MgCdZn2O4 (I-4m2)

The starting structure is that of ZnO (Fm-3m), with 1/4 of the Zn replaced by Mg and 1/4 of the Zn replaced by Cd in one ordered arrangement.

The geometry is from r2SCAN (VASP, 520 eV cutoff) under symmetry constraints. Single-point runs followed with the hybrid HSE06 (VASP).

Computing times, on virtual CPUs of a shared Intel Xeon server
Method | k-points | One run
r2SCAN (VASP) | 7×7×7 | not given
r2SCAN+D3(BJ) (GPAW) | 7×7×7 | 12 min on 2 CPUs
TASK (GPAW) | 7×7×7 | 8.4 min on 2 CPUs
M06-2X (VASP) | 4×4×4 | not given
HSE06 (VASP) | 4×4×4 | not given
One run is the wall time to compute the 8-atom cell from scratch, at fixed geometry with those k-points, plus any analysis of its bands, orbitals and charges, which differs between methods.

A mobility here is the drift mobility that phonons alone allow, with no impurities, defects or alloy disorder; a Hall mobility can be 0.6 to 2 times that. It is from the Boltzmann equation at the r2SCAN geometry, with bands fitted to a separate HSE06 run and spin–orbit coupling added. The phonons and couplings are PBEsol's, as the program for them takes no meta-GGA. The phonons are adjusted to match the speeds of sound and zone-centre vibrations of r2SCAN (VASP), and PBEsol's permittivity is lowered by a rule tuned to measured ones. In tests with r2SCAN the mobility was 0.7 to 1.2 times the highest measured one for the purest crystals (Si, Ge, GaAs and InP). Across 33 crystals this ratio was typically 1.3, as it was with PBEsol, and between 0.8 and 5 in four cases out of five. A change of under about 10% can be numerical.

The crystal is tetragonal (I-4m2). Its primitive cell in fractional coordinates:
a, b, c = 5.352, 5.352, 5.352 Å; α, β, γ = 131.03°, 131.03°, 71.77°
O 0.7527 0.7527 0
O 0.2473 0.2473 0
O 0.4834 0.9834 0.5
O 0.0166 0.5166 0.5
Mg 0 0 0
Zn 0.5 0.5 0
Zn 0.25 0.75 0.5
Cd 0.75 0.25 0.5

At 0 K, r2SCAN finds no imaginary vibration at the zone centre, though the machine-learned potential MACE-MPA-0 finds it unstable, with imaginary vibration in a supercell of 64 atoms (down to 43i cm⁻¹).

Band gap (eV): r2SCAN gives 0.90, HSE06 gives 1.81
Formation energy (eV/atom): r2SCAN gives −1.772
Volume per atom (Å³): r2SCAN gives 10.67
Electron mobility at 300 K (mean over directions), in cm²/(V s): r2SCAN gives 200

In r2SCAN the gap is indirect; the valence edge is mainly O p and Cd d; the conduction edge is mainly O s, Zn s and Cd s. M06-2X typically makes a semiconductor's gap 2.3 eV too wide. The hybrid M06-2X in the program VASP disagrees on the band gap, giving 5.62 eV. PBEsol+D3(BJ) in the program GPAW disagrees on the band gap, giving 0.23 eV.